Relaxed structures: RhTe2

One point defect at a time was put into RhTe2: Rh vacancy; Te vacancy; Rh-on-Te antisite. The perfect cell has 24 atoms. Its lattice was held, and the atoms relaxed.

A neutral Rh vacancy in RhTe2 (Pa-3), 24-atom cell, relaxed in r2SCAN (VASP):
{"group": "R-3", "cell": {"a": 9.193, "c": 22.517}, "sites": [["Rh", "3b", 0, 0, 0.5], ["Rh", "9d", 0, 0.5, 0.5], ["Rh", "9e", 0, 0.5, 0], ["Te", "6c", 0, 0, 0.1834], ["Te", "6c", 0, 0, 0.3139], ["Te", "18f", 0.001, 0.2499, 0.5627], ["Te", "18f", 0.0085, 0.7526, 0.9391]]}

A neutral Rh vacancy in RhTe2 (Pa-3), 24-atom cell, relaxed in PBEsol (GPAW):
{"group": "R-3", "cell": {"a": 9.088, "c": 22.262}, "sites": [["Rh", "3b", 0, 0, 0.5], ["Rh", "9d", 0, 0.5, 0.5], ["Rh", "9e", 0, 0.5, 0], ["Te", "6c", 0, 0, 0.1829], ["Te", "6c", 0, 0, 0.3145], ["Te", "18f", 0.0008, 0.7507, 0.4376], ["Te", "18f", 0.0117, 0.7577, 0.9407]]}

A neutral Te vacancy in RhTe2 (Pa-3), 24-atom cell, relaxed in r2SCAN (VASP):
{"group": "R3", "cell": {"a": 9.193, "c": 22.517}, "sites": [["Rh", "3a", 0, 0, 0.0011], ["Rh", "3a", 0, 0, 0.4999], ["Rh", "9b", 0.0001, 0.5006, 0.0016], ["Rh", "9b", 0.0149, 0.5102, 0.5], ["Te", "3a", 0, 0, 0.3018], ["Te", "3a", 0, 0, 0.6848], ["Te", "3a", 0, 0, 0.8139], ["Te", "9b", 0.0017, 0.7511, 0.9383], ["Te", "9b", 0.005, 0.7533, 0.4389], ["Te", "9b", 0.0857, 0.4015, 0.2276], ["Te", "9b", 0.0882, 0.4154, 0.7317]]}

A neutral Te vacancy in RhTe2 (Pa-3), 24-atom cell, relaxed in PBEsol (GPAW):
{"group": "R3", "cell": {"a": 9.088, "c": 22.262}, "sites": [["Rh", "3a", 0, 0, 0.001], ["Rh", "3a", 0, 0, 0.5002], ["Rh", "9b", 0.0004, 0.5005, 0.0017], ["Rh", "9b", 0.0122, 0.509, 0.5002], ["Te", "3a", 0, 0, 0.3009], ["Te", "3a", 0, 0, 0.6841], ["Te", "3a", 0, 0, 0.8149], ["Te", "9b", 0.0026, 0.7512, 0.9385], ["Te", "9b", 0.0069, 0.7545, 0.4391], ["Te", "9b", 0.0874, 0.4007, 0.2274], ["Te", "9b", 0.0887, 0.4144, 0.7313]]}

A neutral Rh-on-Te antisite in RhTe2 (Pa-3), 24-atom cell, relaxed in r2SCAN (VASP):
{"group": "R3", "cell": {"a": 9.193, "c": 22.517}, "sites": [["Rh", "3a", 0, 0, 0.0007], ["Rh", "3a", 0, 0, 0.1862], ["Rh", "3a", 0, 0, 0.4998], ["Rh", "9b", 0.0005, 0.5006, 0.0014], ["Rh", "9b", 0.0037, 0.5059, 0.5007], ["Te", "3a", 0, 0, 0.2998], ["Te", "3a", 0, 0, 0.6853], ["Te", "3a", 0, 0, 0.8141], ["Te", "9b", 0.002, 0.7514, 0.9382], ["Te", "9b", 0.0064, 0.7548, 0.4385], ["Te", "9b", 0.087, 0.4014, 0.2278], ["Te", "9b", 0.0886, 0.4173, 0.7314]]}

A neutral Rh-on-Te antisite in RhTe2 (Pa-3), 24-atom cell, relaxed in PBEsol (GPAW):
{"group": "R3", "cell": {"a": 9.088, "c": 22.262}, "sites": [["Rh", "3a", 0, 0, 0.0009], ["Rh", "3a", 0, 0, 0.1841], ["Rh", "3a", 0, 0, 0.5003], ["Rh", "9b", 0.001, 0.5003, 0.0018], ["Rh", "9b", 0.0042, 0.5068, 0.5006], ["Te", "3a", 0, 0, 0.2991], ["Te", "3a", 0, 0, 0.6845], ["Te", "3a", 0, 0, 0.8146], ["Te", "9b", 0.0027, 0.7516, 0.9385], ["Te", "9b", 0.0086, 0.7564, 0.4389], ["Te", "9b", 0.0881, 0.3996, 0.2277], ["Te", "9b", 0.0893, 0.4166, 0.7313]]}
